Relaxed structures: NiSi

Films of NiSi with (110) faces were cut to different thicknesses. Each has the bulk's composition, and bare surfaces. The in-plane lattice was held at the bulk's, and all atoms relaxed.

The (110) surface of NiSi (Pnma), 4.2 Å film, relaxed in PBEsol:
12
Lattice="6.1152 0 0 0 5.503 0 0 0 16.8079" pbc="T T F"
Si 3.926 5.023 7.032
Si 6.014 2.245 7.103
Si 2.137 3.319 7.355
Ni 3.875 1.732 7.457
Ni 0.088 4.464 7.55
Ni 1.641 0.971 7.911
Ni 4.178 3.723 8.896
Ni 5.731 1.712 9.257
Ni 1.944 4.484 9.351
Si 3.681 0.568 9.452
Si 5.92 4.996 9.705
Si 1.893 2.272 9.775

The (110) surface of NiSi (Pnma), 5.6 Å film, relaxed in PBEsol:
16
Lattice="6.1152 0 0 0 5.503 0 0 0 18.2104" pbc="T T F"
Si 5.15 5.487 6.711
Ni 3.994 1.782 7.086
Ni 0.725 4.435 7.487
Si 6.079 2.337 7.561
Si 2.393 3.064 7.848
Ni 4.522 3.793 8.439
Ni 1.506 1.052 8.552
Si 3.662 0.36 8.711
Si 0.019 5.143 9.5
Ni 2.176 4.451 9.658
Ni 5.275 1.71 9.772
Si 1.288 2.439 10.362
Si 3.717 3.166 10.649
Ni 2.957 1.068 10.723
Ni 5.803 3.721 11.124
Si 4.647 0.016 11.499

The (110) surface of NiSi (Pnma), 7.0 Å film, relaxed in PBEsol:
20
Lattice="6.1152 0 0 0 5.503 0 0 0 19.6129" pbc="T T F"
Si 4.981 5.44 6.771
Ni 3.865 1.723 7.197
Ni 0.637 4.365 7.316
Si 6.001 2.282 7.51
Si 2.312 3.095 7.898
Ni 1.496 0.973 8.421
Ni 4.47 3.763 8.445
Si 3.675 0.405 8.943
Si 0.012 5.037 9.372
Ni 5.427 1.678 9.795
Ni 2.233 4.43 9.818
Si 1.532 2.286 10.241
Si 3.984 3.157 10.669
Ni 3.189 1.012 11.168
Ni 0.048 3.724 11.192
Si 5.347 0.343 11.715
Si 1.658 5.033 12.103
Ni 0.907 1.613 12.297
Ni 3.794 4.475 12.416
Si 2.678 2.688 12.842

The (110) surface of NiSi (Pnma), 8.4 Å film, relaxed in PBEsol:
24
Lattice="6.1152 0 0 0 5.503 0 0 0 21.0154" pbc="T T F"
Si 5.088 0.02 6.818
Ni 3.937 1.792 7.221
Ni 0.737 4.43 7.339
Si 6.064 2.371 7.484
Si 2.351 3.102 7.935
Ni 4.51 3.835 8.443
Ni 1.495 1.025 8.454
Si 3.66 0.44 8.922
Si 0.046 5.06 9.384
Ni 5.416 1.743 9.736
Ni 2.238 4.464 9.819
Si 1.547 2.283 10.337
Si 3.975 3.22 10.678
Ni 3.284 1.039 11.196
Ni 0.106 3.76 11.279
Si 5.475 0.443 11.631
Si 1.862 5.063 12.093
Ni 1.012 1.668 12.572
Ni 4.026 4.478 12.561
Si 3.17 2.401 13.08
Si 5.573 3.132 13.531
Ni 4.785 1.073 13.677
Ni 1.585 3.711 13.794
Si 0.434 5.483 14.197
